Crystal record: Co2PtGeSi2 (P4mm)

This crystal was derived from Co2PtPdSi2 (P4mm) by replacing Pd by Ge.

How was it computed?
Structure relaxed by r2SCAN in our DFT code. Relaxed separately: the hybrid HSE06 (our DFT code), PBEsol (our DFT code) and the machine-learned potential MACE-MPA-0.

Computing times, on virtual CPUs of a shared AMD EPYC server
Method | k-points | One run
r2SCAN (our DFT code) | 11×11×7 | 58 s on 1 CPU
PBEsol (our DFT code) | 11×11×7 | 36 s on 1 CPU
r2SCAN (our DFT code, second run) | 11×11×7 | 38 s on 1 CPU
HSEsol (our DFT code) | 9×9×6 | 70 s on 4 CPUs
HSE06 (our DFT code) | 9×9×6 | 76 s on 4 CPUs
MACE-MPA-0 | n/a | under 1 s on 1 CPU
PBEsol+DMFT (w2dynamics) | 12×12×8 | not given
One run is the wall time to compute the 6-atom cell from scratch, at fixed geometry with those k-points, plus any analysis of its bands, orbitals and charges, which differs between methods. DMFT's k-points and times are for primitive cells, which can have fewer atoms, and one run covers its bands and all the iterations of its loop.

The properties listed below are for a state with no moment on Co. HSE06 tends to make a metal's bands too wide and its moments too large, so a GGA is often nearer to measurement. The density of states is a broadened average over interpolated bands, and can be 20% or more from the value at the Fermi level itself.

Where are the atoms?
The crystal is tetragonal (P4mm). Its primitive cell in fractional coordinates:
a, b, c = 3.737, 3.737, 5.595 Å; α, β, γ = 90°, 90°, 90°
Si 0 0 0.7281
Si 0.5 0.5 0.262
Co 0.5 0 0.0186
Co 0 0.5 0.0186
Ge 0 0 0.2929
Pt 0.5 0.5 0.6831

What does the calculation predict?
Property | r2SCAN | HSE06 | PBEsol | MACE-MPA-0
Formation energy (eV/atom) | −0.207 | −0.144 | −0.381 | −0.344
Volume per atom (Å³) | 13.02 | 12.87 | 12.93 | 13.30
Bulk modulus (GPa) | n/a | n/a | 188 | 166
Density of states at E_F (states/eV per atom) | 0.47 | 0.28 | 0.55 | n/a
Shear modulus (GPa) | n/a | n/a | 52 | 34
Debye temperature from elasticity (K) | n/a | n/a | 335 | 274
Highest phonon at Γ (cm⁻¹) | 407 | 418 | 404 | 340

It has no band gap in r2SCAN. It has none in HSEsol or HSE06 either. VdW-DF2 in the program VASP disagrees on the volume per atom, giving 14.68 Å³. Dynamical mean-field theory (PBEsol+DMFT in w2dynamics; U = 7.3 eV and J = 0.88 eV on Co d) describes the paramagnet at 600 K. Such results depend on U and J. The paramagnet is a Fermi liquid. It has a mass enhancement of 1.3 and no large unscreened d moment.

What is known of its stability?
At 0 K, r2SCAN finds no imaginary vibration at the zone centre.